Relaxed structures from a DFT study of As on Si's site in Si3N4 (P63/m)

They can include metastable forms and reference structures, such as a clean host or a free molecule. Learned potentials proposed many of the starting structures, and made any amorphous part.

A periodic cell (AsN48Si35, charge -4, atomic moments summing to 0.6 μB), relaxed in DD-RSH-CAM:
84
Lattice="3.8028 -6.5866 5.8122 -7.6055 0 5.8122 -3.8028 -6.5866 -5.8122" pbc="T T T"
As -3.653 -6.023 -5.071
N -2.824 -8.682 -2.211
N -6.22 -6.408 -2.181
N -2.428 -4.588 -2.198
N -1.324 -10.792 -0.93
N -8.849 -6.808 -0.78
Si -6.181 -5.414 -0.76
Si -3.547 -9.29 -0.735
N -5.173 -8.563 -0.739
N -1.458 -6.776 -0.734
Si -1.608 -5.067 -0.749
N -4.765 -4.431 -0.692
N -1.396 -1.973 -0.727
N -7.595 -8.759 0.697
N -2.836 -8.706 0.72
Si -5.997 -8.096 0.72
Si -1.348 -7.779 0.729
Si -8.989 -7.698 0.722
N -6.16 -6.363 0.718
N -2.4 -4.597 0.732
Si -3.99 -3.919 0.727
N -3.82 -2.2 0.733
Si -2.247 -1.487 0.714
N 0.027 -8.612 0.753
Si -2.443 -11.962 2.195
Si -5.46 -11.658 2.183
N -3.899 -10.994 2.162
Si -3.553 -9.302 2.171
N -5.171 -8.551 2.178
N -8.83 -6.799 2.215
N -1.473 -6.775 2.189
Si -6.214 -5.429 2.178
Si 1.429 -5.392 2.19
Si -9.171 -5.084 2.184
Si -1.574 -5.071 2.183
N -7.568 -4.373 2.216
N -4.799 -4.418 2.175
N 0.009 -4.376 2.192
Si -7.407 -2.661 2.187
Si 0.211 -2.655 2.17
N -1.399 -1.986 2.151
N -1.34 -10.784 2.402
N -6.26 -11.218 3.644
Si -0.262 -10.482 3.574
N -7.584 -8.767 3.62
N -2.838 -8.692 3.644
Si -6.008 -8.104 3.638
Si 1.562 -8.096 3.616
Si -8.961 -7.743 3.647
Si -1.398 -7.741 3.618
N -6.155 -6.363 3.642
N 1.36 -6.389 3.607
N -2.437 -4.62 3.628
Si -4.003 -3.909 3.615
N -6.582 -2.163 3.642
N -3.789 -2.212 3.586
Si -2.203 -1.517 3.626
Si -5.157 -1.164 3.618
Si -7.867 -10.475 3.702
N -0.014 -8.764 3.688
N -3.754 -10.958 5.034
Si -5.348 -11.669 5.059
Si -3.609 -9.241 5.077
N -5.172 -8.531 5.093
N -1.453 -6.797 5.086
Si -6.204 -5.405 5.092
Si 1.364 -5.374 5.056
Si -1.629 -5.075 5.092
N -7.611 -4.385 5.079
N -4.819 -4.364 5.056
N -0.082 -4.395 5.087
Si -7.404 -2.664 5.088
N -6.05 -11.274 6.522
N -2.793 -8.765 6.541
Si -6.069 -8.08 6.544
Si -1.393 -7.745 6.529
N 1.269 -6.367 6.531
N -6.079 -6.303 6.537
N -2.484 -4.644 6.529
Si -4.029 -3.876 6.53
N -6.534 -2.253 6.529
N -5.161 -8.524 7.999
N -1.452 -6.806 7.981
N -4.794 -4.365 7.97

A periodic cell (AsN48Si35, charge -3), relaxed in DD-RSH-CAM:
84
Lattice="3.8028 -6.5866 5.8122 -7.6055 0 5.8122 -3.8028 -6.5866 -5.8122" pbc="T T T"
N -2.798 -8.753 -2.174
N -6.232 -6.402 -2.175
N -2.427 -4.586 -2.185
N -1.048 -11.131 -0.77
Si -3.604 -9.237 -0.709
N -5.195 -8.541 -0.727
N -8.789 -6.833 -0.745
N -1.469 -6.766 -0.736
Si -6.2 -5.412 -0.749
Si -1.608 -5.054 -0.737
N -4.778 -4.432 -0.68
N -1.391 -1.942 -0.721
As 0.085 -12.33 0.272
N -7.579 -8.79 0.742
N -2.831 -8.71 0.725
N 0.013 -8.62 0.732
Si -6.001 -8.084 0.743
Si -1.349 -7.764 0.732
Si -8.937 -7.736 0.726
N -6.182 -6.363 0.736
N -2.403 -4.585 0.739
Si -3.999 -3.917 0.736
N -3.815 -2.199 0.747
Si -2.244 -1.484 0.726
N -3.866 -10.975 2.146
Si -2.431 -11.957 2.202
Si -5.418 -11.651 2.176
Si -3.57 -9.278 2.182
N -5.178 -8.539 2.194
N -8.983 -6.796 2.194
N -1.473 -6.772 2.193
Si -6.211 -5.423 2.188
Si 1.398 -5.41 2.179
Si -1.583 -5.068 2.182
Si -9.169 -5.045 2.194
N -7.569 -4.368 2.219
N -4.797 -4.422 2.193
N 0.003 -4.37 2.179
Si 0.208 -2.654 2.178
Si -7.405 -2.647 2.19
N -1.379 -1.948 2.169
N -1.261 -10.857 2.382
N -6.205 -11.169 3.614
Si -0.26 -10.489 3.591
N -7.615 -8.786 3.644
N -2.828 -8.705 3.648
Si 1.554 -8.097 3.62
Si -1.396 -7.741 3.624
N -6.195 -6.368 3.647
N 1.314 -6.383 3.607
N -2.425 -4.611 3.636
Si -4.001 -3.913 3.633
N -6.58 -2.153 3.648
N -3.79 -2.219 3.598
Si -2.22 -1.505 3.631
Si -5.149 -1.162 3.632
Si -7.812 -10.515 3.697
N -0.017 -8.767 3.692
Si -6.022 -8.11 3.659
Si -8.986 -7.738 3.654
N -3.772 -10.968 5.04
Si -5.379 -11.702 5.074
Si -3.613 -9.255 5.083
N -5.173 -8.528 5.099
N -1.436 -6.789 5.09
Si -6.218 -5.404 5.097
Si 1.303 -5.42 5.069
Si -1.613 -5.071 5.088
N -7.611 -4.365 5.092
N -4.818 -4.374 5.08
N -0.048 -4.361 5.067
Si -7.404 -2.642 5.092
N -6.048 -11.193 6.54
N -2.791 -8.759 6.543
Si -6.075 -8.092 6.546
Si -1.388 -7.74 6.54
N 1.241 -6.37 6.533
N -6.099 -6.31 6.539
N -2.459 -4.644 6.53
N -6.56 -2.171 6.54
Si -4.017 -3.908 6.556
N -5.165 -8.514 8.006
N -1.438 -6.799 7.995
N -4.813 -4.382 8.011

A periodic cell (AsN48Si35, charge -3), relaxed in r2SCAN:
84
Lattice="3.8028 -6.5866 5.8122 -7.6055 0 5.8122 -3.8028 -6.5866 -5.8122" pbc="T T T"
N -2.79 -8.749 -2.179
N -6.237 -6.403 -2.185
N -2.428 -4.579 -2.175
N -1.054 -11.118 -0.757
Si -6.209 -5.415 -0.754
Si -3.597 -9.233 -0.714
N -5.192 -8.545 -0.731
N -8.78 -6.829 -0.74
N -1.465 -6.764 -0.724
Si -1.607 -5.051 -0.73
N -4.784 -4.433 -0.688
N -1.384 -1.943 -0.72
As 0.087 -12.35 0.275
N -7.574 -8.795 0.746
N -2.831 -8.706 0.722
N 0.013 -8.652 0.733
Si -5.993 -8.089 0.742
Si -1.341 -7.776 0.734
Si -8.926 -7.729 0.731
N -6.182 -6.367 0.731
N -2.406 -4.579 0.741
Si -4.006 -3.919 0.732
N -3.819 -2.201 0.746
Si -2.245 -1.487 0.724
N -3.872 -10.974 2.14
Si -2.435 -11.955 2.193
Si -5.427 -11.644 2.175
Si -3.562 -9.281 2.181
N -5.17 -8.541 2.194
N -8.977 -6.784 2.198
N -1.471 -6.771 2.189
Si -6.214 -5.43 2.186
Si 1.396 -5.417 2.179
Si -1.583 -5.066 2.181
Si -9.174 -5.032 2.2
N -7.567 -4.368 2.223
N -4.802 -4.427 2.191
N 0.005 -4.369 2.178
Si 0.215 -2.652 2.174
Si -7.397 -2.647 2.194
N -1.374 -1.949 2.164
N -1.248 -10.861 2.356
N -6.208 -11.144 3.608
Si -0.262 -10.489 3.581
N -7.615 -8.78 3.645
N -2.823 -8.708 3.648
Si 1.557 -8.099 3.622
Si -1.395 -7.739 3.622
N -6.195 -6.375 3.646
N 1.311 -6.383 3.614
N -2.429 -4.606 3.632
Si -4.008 -3.914 3.631
N -3.788 -2.22 3.594
Si -2.217 -1.506 3.625
Si -5.144 -1.155 3.635
Si -7.82 -10.505 3.702
N -0.016 -8.767 3.692
Si -6.014 -8.117 3.66
Si -8.982 -7.728 3.658
N -6.571 -2.151 3.652
N -3.786 -10.975 5.039
Si -5.409 -11.699 5.079
Si -3.607 -9.264 5.085
N -5.166 -8.532 5.103
N -1.44 -6.786 5.088
Si -6.219 -5.416 5.1
Si 1.295 -5.414 5.076
Si -1.619 -5.068 5.085
N -7.607 -4.368 5.096
N -4.825 -4.376 5.078
N -0.055 -4.355 5.064
Si -7.398 -2.645 5.095
N -2.786 -8.763 6.545
Si -6.076 -8.109 6.549
Si -1.388 -7.736 6.54
N 1.227 -6.374 6.533
N -6.092 -6.324 6.542
N -2.468 -4.643 6.526
N -6.548 -2.168 6.539
N -6.058 -11.16 6.555
Si -4.028 -3.911 6.556
N -5.157 -8.514 8.01
N -1.442 -6.793 7.997
N -4.82 -4.38 8.016

A periodic cell (AsN48Si35, charge -2, atomic moments summing to 0.6 μB), relaxed in r2SCAN:
84
Lattice="3.8028 -6.5866 5.8122 -7.6055 0 5.8122 -3.8028 -6.5866 -5.8122" pbc="T T T"
N -2.79 -8.759 -2.175
N -6.267 -6.409 -2.161
N -2.406 -4.577 -2.198
N -1.048 -11.144 -0.753
Si -3.597 -9.237 -0.71
N -5.191 -8.549 -0.728
N -8.904 -6.802 -0.739
N -1.461 -6.767 -0.735
Si -6.176 -5.426 -0.737
Si -1.601 -5.053 -0.738
N -4.767 -4.437 -0.712
N -1.383 -1.945 -0.727
As -0.024 -12.22 0.477
N -7.593 -8.781 0.733
N -2.825 -8.715 0.727
N 0.01 -8.665 0.719
Si -6.006 -8.096 0.738
Si -1.338 -7.77 0.726
Si -8.957 -7.73 0.73
N -6.184 -6.373 0.732
N -2.402 -4.578 0.731
Si -3.998 -3.916 0.723
N -3.815 -2.197 0.735
Si -2.237 -1.505 0.721
Si -2.466 -11.982 2.215
Si -5.427 -11.648 2.184
N -3.864 -10.964 2.172
Si -3.585 -9.258 2.174
N -5.188 -8.553 2.191
N -8.994 -6.785 2.191
N -1.459 -6.773 2.186
Si -6.203 -5.431 2.186
Si 1.393 -5.422 2.174
Si -1.584 -5.066 2.177
Si -9.146 -5.037 2.187
N -7.558 -4.369 2.199
N -4.798 -4.424 2.182
N 0.005 -4.373 2.18
Si 0.212 -2.659 2.177
Si -7.395 -2.647 2.184
N -1.374 -1.941 2.171
N -1.147 -11.003 2.288
Si -0.238 -10.509 3.565
N -7.614 -8.786 3.642
N -2.797 -8.731 3.629
Si 1.564 -8.111 3.613
Si -1.381 -7.738 3.616
N -6.195 -6.376 3.642
N 1.312 -6.395 3.606
N -2.428 -4.601 3.631
Si -4.009 -3.908 3.63
N -6.582 -2.151 3.643
N -3.804 -2.205 3.607
Si -2.224 -1.516 3.634
Si -5.166 -1.15 3.628
N -6.212 -11.192 3.651
Si -7.814 -10.508 3.708
N -0.013 -8.785 3.663
Si -6.017 -8.112 3.658
Si -8.986 -7.735 3.652
Si -5.301 -11.65 5.067
N -3.731 -10.954 5.054
Si -3.585 -9.234 5.08
N -5.159 -8.541 5.094
N -1.426 -6.782 5.082
Si -6.218 -5.417 5.096
Si 1.284 -5.436 5.06
Si -1.621 -5.062 5.087
N -7.604 -4.372 5.087
N -4.824 -4.378 5.081
N -0.048 -4.362 5.074
Si -7.4 -2.654 5.088
N -6.064 -11.192 6.516
N -2.778 -8.75 6.542
Si -6.077 -8.111 6.54
Si -1.382 -7.73 6.533
N 1.273 -6.376 6.538
N -6.101 -6.329 6.537
N -2.46 -4.626 6.539
N -6.564 -2.175 6.538
Si -4.03 -3.905 6.559
N -5.158 -8.526 7.997
N -1.432 -6.788 7.99
N -4.815 -4.39 8.026
